Computed properties of Ca2AlVO6 (Fm-3m)

This crystal was built from Sr2AlVO6 (Fm-3m) by replacing Sr by Ca.

PBEsol: plane-wave DFT (VASP), gave the structure
HSE06: hybrid DFT (Quantum ESPRESSO), at the PBEsol geometry
PET-MAD-S 1.6: machine-learned potential, relaxed for itself
r2SCAN: meta-GGA DFT (VASP), relaxed for itself

Computing times, on virtual CPUs of a shared Intel Xeon server
Method | k-points | One run
PBEsol (VASP) | 6×6×6 | not given
r2SCAN (VASP) | 6×6×6 | not given
HSE06 (Quantum ESPRESSO) | 3×3×3 | 6.2 min on 12 CPUs
PBE0-1/3 (VASP) | 3×3×3 | not given
RPA@r2SCAN (VASP) | n/a | not given
PET-MAD-S 1.6 | n/a | under 1 s on 1 CPU
One run is the wall time to compute the 10-atom cell from scratch, at fixed geometry with those k-points, plus any analysis of its bands, orbitals and charges, which differs between methods. The RPA's time for a cell covers about twenty starts of its program, on the primitive cell and several k-meshes, which count as one run.

A machine-learned potential finds that this structure, once disturbed, distorts and gains at least 29 meV per atom.

{"space_group": "Fm-3m (No. 225)", "abc_angstrom": [7.443, 7.443, 7.443], "angles": [90, 90, 90], "sites": [["O", "24e", 0, 0, 0.2508], ["Al", "4a", 0, 0, 0], ["V", "4b", 0, 0, 0.5], ["Ca", "8c", 0.25, 0.25, 0.25]]}

Al has 6 O at 1.87 Å; V has 6 O at 1.85 Å.

At 0 K, PBEsol finds it unstable, with imaginary vibration at the zone centre (down to 177i cm⁻¹). The RPA's numerical error is about 5 meV per atom in a crystal with a clear gap and 15 in one without, or at times three times that, so it doesn't resolve smaller differences. In RPA@r2SCAN (VASP), at the PBEsol geometry and so with some strain energy, this crystal's formation energy from the elements is −3.040 eV/atom.

Property | Method and value
Band gap (eV) | PBEsol gives 1.21, HSE06 gives 2.59, r2SCAN gives 1.50
Formation energy (eV/atom) | PBEsol gives −2.952, r2SCAN gives −3.147
Volume per atom (Å³) | PBEsol gives 10.31, PET-MAD-S 1.6 gives 10.35, r2SCAN gives 10.36
Bulk modulus (GPa) | PBEsol gives 192, PET-MAD-S 1.6 gives 194
Shear modulus (GPa) | PBEsol gives 114, PET-MAD-S 1.6 gives 122
Debye temperature from elasticity (K) | PBEsol gives 802, PET-MAD-S 1.6 gives 829

In PBEsol the valence edge is mainly O p; the conduction edge is mainly V d. PBE0-1/3 typically makes a semiconductor's gap 1.1 eV too wide. The hybrid PBE0-1/3 in the program VASP disagrees on the band gap, giving 4.05 eV.